Ga4AlN5 (R3m)

This crystal was modelled from Ga4AlSb5 (R3m; itself made from GaSb by substitution) by replacing Sb by N.

Method
Structure relaxed by PBEsol in a DFT program. Also run on that structure: the hybrid HSE03. Relaxed separately: the machine-learned potential PET-OMAD-S.

Computing times, on virtual CPUs of a shared Intel Xeon (Granite Rapids) server
Method | k-points | One run
PBEsol | 9×9×9 | 1.8 min on 1 CPU
r2SCAN | 9×9×9 | 4 min on 2 CPUs
HSE03 | 5×5×5 | 5.4 min on 1 CPU
PET-OMAD-S | n/a | under 1 s on 1 CPU
One run is the wall time to compute the 10-atom cell from scratch, at fixed geometry with those k-points, plus any analysis of its bands, orbitals and charges, which differs between methods.

Structure
The crystal is trigonal (R3m). Its primitive cell in JSON:
{"lattice_angstrom": [[-3.164, 0.0, 0.0], [1.582, -2.7401, 0.0], [1.582, 0.9134, 12.9159]], "species": ["Al", "Ga", "Ga", "Ga", "Ga", "N", "N", "N", "N", "N"], "fractional": [[0.5999, 0.8, 0.3999], [0.0004, 0.0002, 0.0006], [0.1994, 0.5997, 0.7991], [0.3985, 0.1992, 0.5977], [0.8017, 0.4009, 0.2026], [0.2999, 0.65, 0.9499], [0.4989, 0.2495, 0.7484], [0.6974, 0.8487, 0.5462], [0.9028, 0.4514, 0.3542], [0.1009, 0.0505, 0.1514]]}

Stability
At 0 K, PBEsol finds no imaginary vibration at the zone centre.

Properties
Band gap (eV): PBEsol gives 2.00, HSE03 gives 3.11
Formation energy (eV/atom): PBEsol gives −0.752, PET-OMAD-S gives −0.779
Volume per atom (Å³): PBEsol gives 11.20, PET-OMAD-S gives 11.20
Bulk modulus (GPa): PET-OMAD-S gives 183

In PBEsol the gap is direct; the valence edge is mainly N p; the conduction edge is mainly N s and Ga s.

Experiment
The measured band gap is 3.705 eV at 8 K (Fanget et al., 2002; on samples of about this composition whose sites are disordered), while HSE03 gives 3.11 eV.